Crystal record: Ac4SO5 (C2/m)

Ac4SO5 was modelled from Ac2O3 (P-3m1) by replacing 16.7% of the O by S in an ordered pattern.

Method
The geometry is from r2SCAN (VASP, 520 eV cutoff) under symmetry constraints. Single-point runs followed with the hybrid HSE06 (VASP). Values from PBEsol (VASP) follow a separate relaxation.

Computing times, on virtual CPUs of a shared AMD EPYC server
Method | k-points | One run
r2SCAN (VASP) | 6×6×6 | 2.9 min on 12 CPUs
PBEsol (VASP) | 6×6×6 | 3.2 min on 6 CPUs
HSE06 (VASP) | 4×4×4 | 53 min on 16 CPUs
One run is the wall time to compute the 10-atom cell from scratch, at fixed geometry with those k-points, plus any analysis of its bands, orbitals and charges, which differs between methods. Semilocal runs correct the energies, forces and stresses of HSE06 (VASP) for a coarse k-mesh, and a single run's time leaves them out.

A machine-learned potential finds that this structure, once disturbed, distorts and gains at least 10 meV per atom. Spin-orbit coupling is left out of the properties listed below, though the crystal holds Ac. The formation energy's elemental references include the S8 molecule. The HSE06 k-mesh is coarse, which can put its gap about 0.05 eV off.

Structure
{"space_group": "C2/m (No. 12)", "abc_angstrom": [15.357, 4.173, 7.202], "angles": [90, 117.65, 90], "sites": [["S", "2a", 0, 0, 0], ["O", "2d", 0, 0.5, 0.5], ["O", "4i", 0.6826, 0, 0.0172], ["O", "4i", 0.1835, 0, 0.5157], ["Ac", "4i", 0.1327, 0, 0.793], ["Ac", "4i", 0.6324, 0, 0.3105]]}

Stability
At 0 K, the machine-learned potential MACE-MPA-0 finds it unstable, with imaginary vibration at the zone centre (down to 59i cm⁻¹).

Properties
Property | Method and value
Band gap (eV) | r2SCAN gives 3.66, HSE06 gives 4.53, PBEsol gives 3.17
Formation energy (eV/atom) | r2SCAN gives −3.494, PBEsol gives −3.244
Volume per atom (Å³) | r2SCAN gives 20.44, PBEsol gives 19.82
Harmonic-mean electron mass (m_e) | r2SCAN gives 0.363, PBEsol gives 0.331

In r2SCAN the gap is direct in this ordered cell; the valence edge is mainly O p; the conduction edge is mainly Ac s, Ac f and O s.